Crystal record: Ag2CdSnTe3Se (Cm)

Ag2CdSnTe3Se was derived from Ag2CdSnS3Se (Cm) by replacing S by Te.

How was it computed?
The geometry is from HSE06 (VASP, 450 eV cutoff) under symmetry constraints. Values from r2SCAN (VASP) and the machine-learned potential PET-OMat-S+D3(BJ) follow a separate relaxation.

Computing times, on virtual CPUs of a shared Intel Xeon server
Method | k-points | One run
HSE06 (VASP) | 2×2×2 | 6.8 min on 1 CPU
r2SCAN (VASP) | 5×5×4 | 6.1 min on 1 CPU
mBJ (VASP) | 5×5×4 | 4.2 min on 1 CPU
TASK (VASP) | 5×5×4 | 4.9 min on 1 CPU
M06-2X (VASP) | 3×3×2 | 2.8 min on 6 CPUs
PET-OMat-S+D3(BJ) | n/a | under 1 s on 1 CPU
One run is the wall time to compute the 8-atom cell from scratch, at fixed geometry with those k-points, plus any analysis of its bands, orbitals and charges, which differs between methods. Semilocal runs correct the energies, forces and stresses of HSE06 (VASP) for a coarse k-mesh, and a single run's time leaves them out.

Spin-orbit coupling is left out of the properties listed below, though the crystal holds Te. Optical values are for the mean permittivity over polarisations, from direct transitions, broadened by 0.1 eV or more, and lack excitons, local fields and phonons. They have a k-mesh of their own (8×8×6), which can leave them a few per cent off. For HSE06 they come from its own bands, often on a coarser mesh. The onset of absorption is not the band gap. In tests on known crystals, it was typically 23% too low in PBEsol and 8% too low in r2SCAN, but 9% too high with the hybrid HSE06. The HSE06 k-mesh is coarse, which can put its gap about 0.1 eV off.

Where are the atoms?
The crystal is monoclinic (Cm). Its primitive cell in POSCAR format:
Ag2CdSnTe3Se
1.0
4.4586 -4.5182 -0.0337
4.4586 4.5182 -0.0337
-4.4728 0 6.4913
Te Se Ag Cd Sn
3 1 2 1 1
Direct
0.1151 0.1151 0.2468
0.375 0.885 0.7606
0.885 0.375 0.7606
0.6421 0.6421 0.2656
0.7482 0.2741 0.0201
0.2741 0.7482 0.0201
0.5089 0.5089 0.5003
0.995 0.995 0.5037

What is known of its stability?
At 0 K, PET-OMat-S+D3(BJ) finds a vibration that is very soft or unstable.

What does the calculation predict?
Property | Method and value
Band gap (eV) | HSE06 gives 0.60, r2SCAN gives 0.11
Formation energy (eV/atom) | HSE06 gives −0.351, r2SCAN gives −0.299, PET-OMat-S+D3(BJ) gives −0.167
Volume per atom (Å³) | HSE06 gives 32.52, r2SCAN gives 32.35, PET-OMat-S+D3(BJ) gives 31.73
Onset of strong absorption (10 per μm), in eV | HSE06 gives 1.91, r2SCAN gives 1.31

In HSE06 the valence edge is mainly Te p; the conduction edge is mainly Te s, Te p and Sn s. M06-2X typically makes a semiconductor's gap 2.3 eV too wide. The hybrid M06-2X in the program VASP disagrees on the band gap, giving 3.00 eV.